Crystal record: Rb2AgAuC4 (Pmmm)

Rb2AgAuC4 was built from RbCuC2 (P42/mmc) by replacing Cu by Au, then making a 1 + 1 superlattice of Au and Ag (001) planes.

How was it computed?
We optimised the atoms and lattice with plane-wave HSE06 in VASP, keeping the symmetry. We then ran G0W0@r2SCAN (VASP) on the result. For comparison we relaxed it with r2SCAN (VASP).

Computing times, on virtual CPUs of a shared AMD EPYC server
Method | k-points | One run
HSE06 (VASP) | 3×3×2 | not given
r2SCAN (VASP) | 5×5×3 | not given
MS2 (GPAW) | 5×5×3 | 6.8 min on 4 CPUs
G0W0@r2SCAN (VASP) | 2×2×2 | not given
evGW0@r2SCAN (VASP) | 2×2×2 | not given
One run is the wall time to compute the 8-atom cell from scratch, at fixed geometry with those k-points, plus any analysis of its bands, orbitals and charges, which differs between methods. Semilocal runs correct the energies, forces and stresses of HSE06 (VASP) for a coarse k-mesh, and a single run's time leaves them out.

The G0W0@r2SCAN gap is rough, as its basis and k-mesh aren't fully converged. The formation energy's elemental references include diamond-cubic C. The HSE06 k-mesh is coarse, which can put its gap about 0.05 eV off.

Where are the atoms?
data_Rb2AgAuC4
_symmetry_space_group_name_H-M 'Pmmm'
_symmetry_Int_Tables_number 47
_cell_length_a 5.18
_cell_length_b 5.276
_cell_length_c 8.25
_cell_angle_alpha 90
_cell_angle_beta 90
_cell_angle_gamma 90
loop_
_atom_site_label
_atom_site_fract_x
_atom_site_fract_y
_atom_site_fract_z
C1 0.1192 0.5 0.5
C2 0.5 0.1172 0
Ag1 0.5 0.5 0
Au1 0.5 0.5 0.5
Rb1 0 0 0.2503

What is known of its stability?
At 0 K, the machine-learned potential PET-OMAD-S finds almost no stiffness against one strain. In HSE06 it is unstable against its elements.

What does the calculation predict?
Property | Method and value
Band gap (eV) | HSE06 gives 3.27, G0W0@r2SCAN gives 3.90, r2SCAN gives 2.36
Formation energy (eV/atom) | HSE06 gives 0.256, r2SCAN gives 0.175
Volume per atom (Å³) | HSE06 gives 28.18, r2SCAN gives 26.81
Harmonic-mean electron mass (m_e) | HSE06 gives 0.456, r2SCAN gives 0.358
Harmonic-mean hole mass (m_e) | HSE06 gives 0.77

In HSE06 the gap is direct. The self-consistent evGW0@r2SCAN in the program VASP gives a band gap of 4.09 eV.